Relaxed structures: HfMoCo4

In HfMoCo4, every Hf atom was replaced by Zr or Ta. Each began in the structure of HfMoCo4, and the atoms and the lattice relaxed within its symmetry.

HfMoCo4 (F-43m), relaxed in r2SCAN (our DFT code):
{"group": "F-43m", "cell": {"a": 6.678}, "sites": [["Co", "16e", 0.1251, 0.1251, 0.6251], ["Hf", "4a", 0, 0, 0], ["Mo", "4c", 0.25, 0.25, 0.25]]}

HfMoCo4 (F-43m), relaxed in optB88-vdW (VASP):
{"group": "F-43m", "cell": {"a": 6.715}, "sites": [["Co", "16e", 0.1253, 0.1253, 0.6253], ["Hf", "4a", 0, 0, 0], ["Mo", "4c", 0.25, 0.25, 0.25]]}

HfMoCo4 (F-43m), relaxed in r2SCAN+rVV10 (our DFT code):
{"group": "F-43m", "cell": {"a": 6.659}, "sites": [["Co", "16e", 0.1251, 0.1251, 0.6251], ["Hf", "4a", 0, 0, 0], ["Mo", "4c", 0.25, 0.25, 0.25]]}

HfMoCo4 (F-43m), relaxed in MS-PBEl (VASP):
{"group": "F-43m", "cell": {"a": 6.664}, "sites": [["Co", "16e", 0.125, 0.125, 0.625], ["Hf", "4a", 0, 0, 0], ["Mo", "4c", 0.25, 0.25, 0.25]]}

HfMoCo4 (F-43m), relaxed in HSE06 (our DFT code):
{"group": "F-43m", "cell": {"a": 6.658}, "sites": [["Co", "16e", 0.1247, 0.1247, 0.6247], ["Hf", "4a", 0, 0, 0], ["Mo", "4c", 0.25, 0.25, 0.25]]}

ZrMoCo4 (F-43m), relaxed in r2SCAN (our DFT code):
{"group": "F-43m", "cell": {"a": 6.701}, "sites": [["Co", "16e", 0.1249, 0.1249, 0.6249], ["Mo", "4c", 0.25, 0.25, 0.25], ["Zr", "4a", 0, 0, 0]]}

ZrMoCo4 (F-43m), relaxed in optB88-vdW (VASP):
{"group": "F-43m", "cell": {"a": 6.739}, "sites": [["Co", "16e", 0.125, 0.125, 0.625], ["Mo", "4c", 0.25, 0.25, 0.25], ["Zr", "4a", 0, 0, 0]]}

ZrMoCo4 (F-43m), relaxed in r2SCAN+rVV10 (our DFT code):
{"group": "F-43m", "cell": {"a": 6.683}, "sites": [["Co", "16e", 0.1248, 0.1248, 0.6248], ["Mo", "4c", 0.25, 0.25, 0.25], ["Zr", "4a", 0, 0, 0]]}

ZrMoCo4 (F-43m), relaxed in MS-PBEl (VASP):
{"group": "F-43m", "cell": {"a": 6.695}, "sites": [["Co", "16e", 0.1247, 0.1247, 0.6247], ["Mo", "4c", 0.25, 0.25, 0.25], ["Zr", "4a", 0, 0, 0]]}

ZrMoCo4 (F-43m), relaxed in HSE06 (our DFT code):
{"group": "F-43m", "cell": {"a": 6.674}, "sites": [["Co", "16e", 0.1245, 0.1245, 0.6245], ["Mo", "4c", 0.25, 0.25, 0.25], ["Zr", "4a", 0, 0, 0]]}

TaMoCo4 (F-43m), relaxed in optB88-vdW (VASP):
{"group": "F-43m", "cell": {"a": 6.649}, "sites": [["Co", "16e", 0.1248, 0.1248, 0.6248], ["Mo", "4c", 0.25, 0.25, 0.25], ["Ta", "4a", 0, 0, 0]]}

TaMoCo4 (F-43m), relaxed in r2SCAN+rVV10 (our DFT code) (doubtful: a missing or small moment may come from starting with too little spin, or none):
{"group": "F-43m", "cell": {"a": 6.59}, "sites": [["Co", "16e", 0.1247, 0.1247, 0.6247], ["Mo", "4c", 0.25, 0.25, 0.25], ["Ta", "4a", 0, 0, 0]]}

TaMoCo4 (F-43m), relaxed in MS-PBEl (VASP) (doubtful: a missing or small moment may come from starting with too little spin, or none):
{"group": "F-43m", "cell": {"a": 6.597}, "sites": [["Co", "16e", 0.1246, 0.1246, 0.6247], ["Mo", "4c", 0.25, 0.25, 0.25], ["Ta", "4a", 0, 0, 0]]}

TaMoCo4 (F-43m), relaxed in HSE06 (our DFT code) (doubtful: a missing or small moment may come from starting with too little spin, or none):
{"group": "F-43m", "cell": {"a": 6.588}, "sites": [["Co", "16e", 0.1244, 0.1244, 0.6244], ["Mo", "4c", 0.25, 0.25, 0.25], ["Ta", "4a", 0, 0, 0]]}

TaMoCo4 (F-43m), held on the lattice of HfMoCo4, spin-polarized, relaxed in r2SCAN (our DFT code):
{"group": "F-43m", "cell": {"a": 6.678}, "sites": [["Co", "16e", 0.1252, 0.1252, 0.6252], ["Mo", "4c", 0.25, 0.25, 0.25], ["Ta", "4a", 0, 0, 0]]}

TaMoCo4 (F-43m), held on the lattice of HfMoCo4, spin-polarized, relaxed in PBEsol (our DFT code):
{"group": "F-43m", "cell": {"a": 6.652}, "sites": [["Co", "16e", 0.1247, 0.1247, 0.6247], ["Mo", "4c", 0.25, 0.25, 0.25], ["Ta", "4a", 0, 0, 0]]}

TaMoCo4 (F-43m), held on the lattice of HfMoCo4, spin-polarized, relaxed in r2SCAN+rVV10 (our DFT code):
{"group": "F-43m", "cell": {"a": 6.659}, "sites": [["Co", "16e", 0.1252, 0.1252, 0.6252], ["Mo", "4c", 0.25, 0.25, 0.25], ["Ta", "4a", 0, 0, 0]]}

TaMoCo4 (F-43m), held on the lattice of HfMoCo4, spin-polarized, relaxed in MS-PBEl (VASP):
{"group": "F-43m", "cell": {"a": 6.664}, "sites": [["Co", "16e", 0.125, 0.125, 0.625], ["Mo", "4c", 0.25, 0.25, 0.25], ["Ta", "4a", 0, 0, 0]]}

TaMoCo4 (F-43m), held on the lattice of HfMoCo4, spin-polarized, relaxed in HSE06 (our DFT code):
{"group": "F-43m", "cell": {"a": 6.658}, "sites": [["Co", "16e", 0.1252, 0.1252, 0.6252], ["Mo", "4c", 0.25, 0.25, 0.25], ["Ta", "4a", 0, 0, 0]]}
